Tetragonal TaMoSi2As2 from first principles

TaMoSi2As2 was derived from TaVSi2As2 (P4mm) by replacing V by Mo.

Method
r2SCAN: meta-GGA DFT (our DFT code), gave the structure
HSE06: hybrid DFT (our DFT code), relaxed for itself

Computing times, on virtual CPUs of a shared AMD EPYC server
Method | k-points | One run
r2SCAN (our DFT code) | 10×10×5 | 45 s on 1 CPU
r2SCAN+SOC (our DFT code) | 10×10×5 | 1.9 min on 1 CPU
MS-PBEl (VASP) | 10×10×5 | not given
HSE06 (our DFT code) | 8×8×4 | 74 s on 2 CPUs
HISS (our DFT code) | 8×8×4 | 78 s on 2 CPUs
PBEsol+DMFT (w2dynamics) | 14×14×6 | not given
One run is the wall time to compute the 6-atom cell from scratch, at fixed geometry with those k-points, plus any analysis of its bands, orbitals and charges, which differs between methods. DMFT's k-points and times are for primitive cells, which can have fewer atoms, and one run covers its bands and all the iterations of its loop.

The plasma energy is the unscreened one, from the bands' slopes on the Fermi surface, which was sampled on a fine grid of its own, and not on the k-mesh. It is not the plasmon's energy, which is shifted by transitions between bands. Among metals that have been measured, Drude fits to optical data mostly come within 10% of such values for simple and noble metals. They are up to about 40% lower for transition metals and their compounds, and lower still for strongly correlated ones. The mean over directions is a root mean square. Spin-orbit coupling can matter with Ta: in tests on metals with 5d elements, it lowered the plasma energy by 5% typically and 17% at most. The product ρλ of resistivity and mean free path follows from the Fermi surface alone, which was sampled on a fine grid of its own, and not on the k-mesh. It assumes one mean free path λ for all electrons, and gives neither ρ nor λ by itself. The smaller it is, the less resistivity a thin film's or wire's surfaces add. As a guide to real films it is rough: among metals that have been measured, fits to resistivity against thickness match it for some, and are larger for most, at times tenfold. The mean over directions is a harmonic one, and can be far from the value in any one direction: here the values in the basal plane and along c differ by a factor of up to 1.5. Spin-orbit coupling can matter with Ta: in tests on W and Pt, it raised ρλ by 10 to 25%. HSE06 tends to make a metal's bands too wide and its moments too large, so a GGA is often nearer to measurement.

Structure
The crystal is tetragonal (P4mm). Its primitive cell in POSCAR format:
TaMoSi2As2
1.0
3.4883 0 0
0 3.4883 0
0 0 7.74
Si Mo As Ta
2 1 2 1
Direct
0.5 0 0.7431
0 0.5 0.7431
0.5 0.5 0.4962
0 0 0.3622
0.5 0.5 0.1356
0 0 0.9991

Properties
Property | r2SCAN | HSE06
Formation energy (eV/atom) | −0.409 | −0.462
Volume per atom (Å³) | 15.70 | 15.48
Drude plasma energy (mean over directions), in eV | 3.36 | n/a
Resistivity times mean free path, ρλ (mean over directions), in 10⁻¹⁶ Ω m² | 21.5 | n/a

It has no band gap in r2SCAN. It has none in HSE06 or HISS either. Dynamical mean-field theory (PBEsol+DMFT in w2dynamics; U = 3.2 eV and J = 0.53 eV on Mo d; a static U of 2 eV on As p) describes the paramagnet at 600 K. Such results depend on U and J, and some true Mott insulators stay metals. The paramagnet is a Fermi liquid. It has a mass enhancement of 1.1 and no large unscreened d moment.

Stability
At 0 K, PBEsol in our DFT code finds an imaginary vibration in a supercell of 192 atoms, which may only come from too few k-points, though PBEsol in the program VASP finds no imaginary vibration at the zone centre.